Relaxed structures: BeCd3Se4

In BeCd3Se4, every Se atom was replaced by S or Te. Each began in the structure of BeCd3Se4, and the atoms and the lattice relaxed within its symmetry.

BeCd3Se4 (I-42m), relaxed in vdW-DF3-opt1 (Quantum ESPRESSO):
{"group": "I-42m", "cell": {"a": 5.871, "c": 11.633}, "sites": [["Be", "2b", 0, 0, 0.5], ["Cd", "2a", 0, 0, 0], ["Cd", "4d", 0, 0.5, 0.25], ["Se", "8i", 0.2203, 0.2203, 0.6122]]}

BeCd3Se4 (I-42m), relaxed in r2SCAN+SOC (our DFT code):
{"group": "I-42m", "cell": {"a": 5.894, "c": 11.667}, "sites": [["Be", "2b", 0, 0, 0.5], ["Cd", "2a", 0, 0, 0], ["Cd", "4d", 0, 0.5, 0.25], ["Se", "8i", 0.2208, 0.2208, 0.6124]]}

BeCd3S4 (I-42m), relaxed in vdW-DF3-opt1 (Quantum ESPRESSO):
{"group": "I-42m", "cell": {"a": 5.607, "c": 11.083}, "sites": [["Be", "2b", 0, 0, 0.5], ["Cd", "2a", 0, 0, 0], ["Cd", "4d", 0, 0.5, 0.25], ["S", "8i", 0.218, 0.218, 0.611]]}

BeCd3S4 (I-42m), relaxed in r2SCAN+SOC (our DFT code):
{"group": "I-42m", "cell": {"a": 5.631, "c": 11.118}, "sites": [["Be", "2b", 0, 0, 0.5], ["Cd", "2a", 0, 0, 0], ["Cd", "4d", 0, 0.5, 0.25], ["S", "8i", 0.2185, 0.2185, 0.6113]]}

BeCd3Te4 (I-42m), relaxed in vdW-DF3-opt1 (Quantum ESPRESSO):
{"group": "I-42m", "cell": {"a": 6.303, "c": 12.526}, "sites": [["Be", "2b", 0, 0, 0.5], ["Cd", "2a", 0, 0, 0], ["Cd", "4d", 0, 0.5, 0.25], ["Te", "8i", 0.2242, 0.2242, 0.6142]]}

BeCd3Te4 (I-42m), relaxed in r2SCAN+SOC (our DFT code):
{"group": "I-42m", "cell": {"a": 6.336, "c": 12.582}, "sites": [["Be", "2b", 0, 0, 0.5], ["Cd", "2a", 0, 0, 0], ["Cd", "4d", 0, 0.5, 0.25], ["Te", "8i", 0.2246, 0.2246, 0.6144]]}

BeCd3S4 (I-42m), held on the lattice of BeCd3Se4, relaxed in r2SCAN (our DFT code):
{"group": "I-42m", "cell": {"a": 5.896, "c": 11.669}, "sites": [["Be", "2b", 0, 0, 0.5], ["Cd", "2a", 0, 0, 0], ["Cd", "4d", 0, 0.5, 0.25], ["S", "8i", 0.2196, 0.2196, 0.6121]]}

BeCd3S4 (I-42m), held on the lattice of BeCd3Se4, relaxed in PBEsol (our DFT code):
{"group": "I-42m", "cell": {"a": 5.844, "c": 11.587}, "sites": [["Be", "2b", 0, 0, 0.5], ["Cd", "2a", 0, 0, 0], ["Cd", "4d", 0, 0.5, 0.25], ["S", "8i", 0.22, 0.22, 0.6121]]}

BeCd3S4 (I-42m), held on the lattice of BeCd3Se4, relaxed in vdW-DF3-opt1 (Quantum ESPRESSO):
{"group": "I-42m", "cell": {"a": 5.872, "c": 11.633}, "sites": [["Be", "2b", 0, 0, 0.5], ["Cd", "2a", 0, 0, 0], ["Cd", "4d", 0, 0.5, 0.25], ["S", "8i", 0.2191, 0.2191, 0.6118]]}

BeCd3S4 (I-42m), held on the lattice of BeCd3Se4, relaxed in r2SCAN+SOC (our DFT code):
{"group": "I-42m", "cell": {"a": 5.894, "c": 11.667}, "sites": [["Be", "2b", 0, 0, 0.5], ["Cd", "2a", 0, 0, 0], ["Cd", "4d", 0, 0.5, 0.25], ["S", "8i", 0.2197, 0.2197, 0.6121]]}
